Trigonal Cd2PbS3 from first principles

This crystal was built from Mg2PbS3 (P-3m1) by replacing Mg by Cd.

VASP relaxed the cell in r2SCAN, with PBE PAW potentials (S, Cd, Pb_d), a 450 eV cutoff, Gaussian smearing of 0.1 eV. That geometry also served for the hybrid HSE06 (VASP). A copy was also relaxed with PBEsol (GPAW).

Computing times, on virtual CPUs of a shared Intel Xeon server
Method | k-points | One run
r2SCAN (VASP) | 11×11×4 | not given
PBEsol (GPAW) | 11×11×4 | 2.3 min on 2 CPUs
SCAN (VASP) | 11×11×4 | not given
HSE06 (VASP) | 10×10×4 | not given
B3PW91 (VASP) | 5×5×2 | not given
One run is the wall time to compute the 6-atom cell from scratch, at fixed geometry with those k-points, plus any analysis of its bands, orbitals and charges, which differs between methods. HSE06 (VASP) takes its exact exchange from every second k-point along each axis. Semilocal runs correct the energies, forces and stresses of B3PW91 (VASP) for a coarse k-mesh, and a single run's time leaves them out.

Spin-orbit coupling is left out of the properties listed below, though the crystal holds Pb. The formation energy's elemental references include the S8 molecule.

The crystal is trigonal (P-3m1). Its primitive cell in POSCAR format:
Cd2PbS3
1.0
3.9725 0 0
-1.9862 3.4403 0
0 0 9.776
Cd S Pb
2 3 1
Direct
0.3333 0.6667 0.3427
0.6667 0.3333 0.6573
0 0 0.5
0.3333 0.6667 0.8109
0.6667 0.3333 0.1891
0 0 0

Cd has 6 S at 2.74 to 2.76 Å; Pb has 6 S at 2.95 Å.

Property | Method and value
Band gap (eV) | r2SCAN gives 0.95, HSE06 gives 1.33, PBEsol gives 0.42
Formation energy (eV/atom) | r2SCAN gives −0.693, PBEsol gives −0.554
Volume per atom (Å³) | r2SCAN gives 22.27, PBEsol gives 21.42
Harmonic-mean electron mass (m_e) | r2SCAN gives 0.237, PBEsol gives 0.222
Harmonic-mean hole mass (m_e) | r2SCAN gives 0.55, PBEsol gives 0.47

In r2SCAN the gap is indirect; the valence edge is mainly S p; the conduction edge is mainly Cd s and Pb p. The hybrid B3PW91 in the program VASP disagrees on the band gap, giving 1.69 eV.

At 0 K, the machine-learned potential MACE-MPA-0 finds no imaginary vibration in a supercell of 24 atoms.